Relaxed structures: ZrWS3Se

A uniaxial stress strained ZrWS3Se along [001]. Positive strain is tensile. Indices refer to the conventional cell of the ordered crystal (Pm). The atoms and the rest of the lattice relaxed, so that the only stress is the imposed one.

ZrWS3Se (Pm), +1.5% uniaxial strain along [001], relaxed in r2SCAN+rVV10 (VASP):
{"group": "Pm", "cell": {"a": 5.97, "b": 3.431, "c": 6.092, "beta": 90.59}, "sites": [["S", "1a", 0.2431, 0, 0.3458], ["S", "1a", 0.7532, 0, 0.6497], ["S", "1b", 0.7387, 0.5, 0.1816], ["Se", "1b", 0.2766, 0.5, 0.821], ["W", "1b", 0.9987, 0.5, 0.4973], ["Zr", "1a", 0.9896, 0, 0.0046]]}

ZrWS3Se (Pm), +1.5% uniaxial strain along [001], relaxed in rev-vdW-DF2 (VASP):
{"group": "Pm", "cell": {"a": 5.924, "b": 3.407, "c": 6.048, "beta": 90.6}, "sites": [["S", "1a", 0.2497, 0, 0.3452], ["S", "1a", 0.7469, 0, 0.6504], ["S", "1b", 0.7324, 0.5, 0.1813], ["Se", "1b", 0.2832, 0.5, 0.8211], ["W", "1b", 0.9984, 0.5, 0.4969], ["Zr", "1a", 0.9894, 0, 0.0051]]}

ZrWS3Se (Pm), +3% uniaxial strain along [001], relaxed in r2SCAN+rVV10 (VASP):
{"group": "Pm", "cell": {"a": 5.947, "b": 3.424, "c": 6.182, "beta": 90.85}, "sites": [["S", "1a", 0.2428, 0, 0.3458], ["S", "1a", 0.7542, 0, 0.6496], ["S", "1b", 0.7391, 0.5, 0.1822], ["Se", "1b", 0.2757, 0.5, 0.8204], ["W", "1b", 0.9988, 0.5, 0.4971], ["Zr", "1a", 0.9894, 0, 0.005]]}

ZrWS3Se (Pm), +3% uniaxial strain along [001], relaxed in rev-vdW-DF2 (VASP):
{"group": "Pm", "cell": {"a": 5.899, "b": 3.401, "c": 6.137, "beta": 90.84}, "sites": [["S", "1a", 0.2495, 0, 0.3452], ["S", "1a", 0.7479, 0, 0.6504], ["S", "1b", 0.7327, 0.5, 0.1822], ["Se", "1b", 0.2822, 0.5, 0.8202], ["W", "1b", 0.9984, 0.5, 0.4964], ["Zr", "1a", 0.9893, 0, 0.0056]]}

ZrWS3Se (Pm), +4.5% uniaxial strain along [001], relaxed in r2SCAN+rVV10 (VASP):
{"group": "Pm", "cell": {"a": 5.922, "b": 3.418, "c": 6.272, "beta": 91.07}, "sites": [["S", "1a", 0.2425, 0, 0.346], ["S", "1a", 0.7553, 0, 0.6498], ["S", "1b", 0.7395, 0.5, 0.1828], ["Se", "1b", 0.2747, 0.5, 0.8196], ["W", "1b", 0.9985, 0.5, 0.4964], ["Zr", "1a", 0.9895, 0, 0.0055]]}

ZrWS3Se (Pm), +4.5% uniaxial strain along [001], relaxed in rev-vdW-DF2 (VASP):
{"group": "Pm", "cell": {"a": 5.876, "b": 3.394, "c": 6.227, "beta": 91.07}, "sites": [["S", "1a", 0.2493, 0, 0.3453], ["S", "1a", 0.749, 0, 0.6507], ["S", "1b", 0.733, 0.5, 0.183], ["Se", "1b", 0.2811, 0.5, 0.8192], ["W", "1b", 0.9981, 0.5, 0.4955], ["Zr", "1a", 0.9894, 0, 0.0062]]}

ZrWS3Se (Pm), +4.5% uniaxial strain along [001], other dimensions held, relaxed in r2SCAN+rVV10 (VASP):
{"group": "Pm", "cell": {"a": 5.992, "b": 3.438, "c": 6.272, "beta": 90.28}, "sites": [["S", "1a", 0.2388, 0, 0.3434], ["S", "1a", 0.7585, 0, 0.6522], ["S", "1b", 0.7431, 0.5, 0.1852], ["Se", "1b", 0.2714, 0.5, 0.8169], ["W", "1b", 0.9987, 0.5, 0.4968], ["Zr", "1a", 0.9894, 0, 0.0054]]}

ZrWS3Se (Pm), +4.5% uniaxial strain along [001], other dimensions held, relaxed in rev-vdW-DF2 (VASP):
{"group": "Pm", "cell": {"a": 5.942, "b": 3.414, "c": 6.227, "beta": 90.28}, "sites": [["S", "1a", 0.2456, 0, 0.3427], ["S", "1a", 0.7522, 0, 0.6532], ["S", "1b", 0.7366, 0.5, 0.1854], ["Se", "1b", 0.278, 0.5, 0.8165], ["W", "1b", 0.9982, 0.5, 0.4961], ["Zr", "1a", 0.9894, 0, 0.0061]]}
